Relaxed structures: TiSi

In TiSi, one Si atom in 16 was replaced by Ni, Sb or Bi. All runs used one cell of 32 atoms, in which the atoms and the lattice relaxed.

Ni substituting for Si in TiSi (Cmmm), 1 in 16, relaxed in r2SCAN (VASP):
{"group": "Fmmm", "cell": {"a": 7.974, "b": 14.95, "c": 15.317}, "sites": [["Ni", "4b", 0, 0, 0.5], ["Si", "4a", 0, 0, 0], ["Si", "8c", 0, 0.25, 0.25], ["Si", "8h", 0, 0.246, 0.5], ["Si", "8i", 0, 0, 0.2487], ["Si", "16k", 0.25, 0.1296, 0.25], ["Si", "16o", 0.2273, 0.1161, 0.5], ["Ti", "16j", 0.25, 0.25, 0.12], ["Ti", "16m", 0, 0.1263, 0.1215], ["Ti", "16m", 0, 0.1264, 0.3704], ["Ti", "16n", 0.25, 0, 0.1316]]}

Ni substituting for Si in TiSi (Cmmm), 1 in 16, relaxed in PBEsol (VASP):
{"group": "Fmmm", "cell": {"a": 7.937, "b": 14.808, "c": 15.217}, "sites": [["Ni", "4a", 0, 0, 0], ["Si", "4b", 0, 0, 0.5], ["Si", "8c", 0, 0.25, 0.25], ["Si", "8h", 0, 0.2472, 0], ["Si", "8i", 0, 0, 0.2511], ["Si", "16k", 0.25, 0.1296, 0.25], ["Si", "16o", 0.229, 0.1161, 0], ["Ti", "16j", 0.25, 0.25, 0.1199], ["Ti", "16m", 0, 0.1261, 0.3785], ["Ti", "16m", 0, 0.1267, 0.1292], ["Ti", "16n", 0.2499, 0, 0.1316]]}

Sb substituting for Si in TiSi (Cmmm), 1 in 16, relaxed in r2SCAN (VASP):
{"group": "Fmmm", "cell": {"a": 8.646, "b": 14.521, "c": 15.179}, "sites": [["Sb", "4b", 0, 0, 0.5], ["Si", "4a", 0, 0, 0], ["Si", "8c", 0, 0.25, 0.25], ["Si", "8h", 0, 0.2472, 0], ["Si", "8i", 0, 0, 0.2529], ["Si", "16k", 0.25, 0.1262, 0.25], ["Si", "16o", 0.2222, 0.1259, 0], ["Ti", "16j", 0.25, 0.25, 0.1238], ["Ti", "16m", 0, 0.1243, 0.1303], ["Ti", "16m", 0, 0.1299, 0.3712], ["Ti", "16n", 0.2458, 0, 0.1265]]}

Sb substituting for Si in TiSi (Cmmm), 1 in 16, relaxed in PBEsol (VASP):
{"group": "Fmmm", "cell": {"a": 8.497, "b": 14.421, "c": 15.159}, "sites": [["Sb", "4b", 0, 0, 0.5], ["Si", "4a", 0, 0, 0], ["Si", "8c", 0, 0.25, 0.25], ["Si", "8h", 0, 0.2494, 0], ["Si", "8i", 0, 0, 0.2519], ["Si", "16k", 0.25, 0.1257, 0.25], ["Si", "16o", 0.228, 0.1268, 0], ["Ti", "16j", 0.25, 0.25, 0.1245], ["Ti", "16m", 0, 0.1249, 0.1289], ["Ti", "16m", 0, 0.1294, 0.371], ["Ti", "16n", 0.2459, 0, 0.1262]]}

Bi substituting for Si in TiSi (Cmmm), 1 in 16, relaxed in r2SCAN (VASP):
{"group": "Fmmm", "cell": {"a": 8.753, "b": 14.533, "c": 15.164}, "sites": [["Bi", "4b", 0, 0, 0.5], ["Si", "4a", 0, 0, 0], ["Si", "8c", 0, 0.25, 0.25], ["Si", "8h", 0, 0.2467, 0], ["Si", "8i", 0, 0, 0.2536], ["Si", "16k", 0.25, 0.1276, 0.25], ["Si", "16o", 0.2158, 0.1252, 0], ["Ti", "16j", 0.25, 0.25, 0.1226], ["Ti", "16m", 0, 0.1241, 0.1315], ["Ti", "16m", 0, 0.1315, 0.3696], ["Ti", "16n", 0.2442, 0, 0.1281]]}

Bi substituting for Si in TiSi (Cmmm), 1 in 16, relaxed in PBEsol (VASP):
{"group": "Fmmm", "cell": {"a": 8.581, "b": 14.444, "c": 15.152}, "sites": [["Bi", "4b", 0, 0, 0.5], ["Si", "4a", 0, 0, 0], ["Si", "8c", 0, 0.25, 0.25], ["Si", "8h", 0, 0.249, 0], ["Si", "8i", 0, 0, 0.2528], ["Si", "16k", 0.25, 0.127, 0.25], ["Si", "16o", 0.2213, 0.1261, 0], ["Ti", "16j", 0.25, 0.25, 0.1233], ["Ti", "16m", 0, 0.1248, 0.1304], ["Ti", "16m", 0, 0.1312, 0.3692], ["Ti", "16n", 0.2441, 0, 0.1277]]}
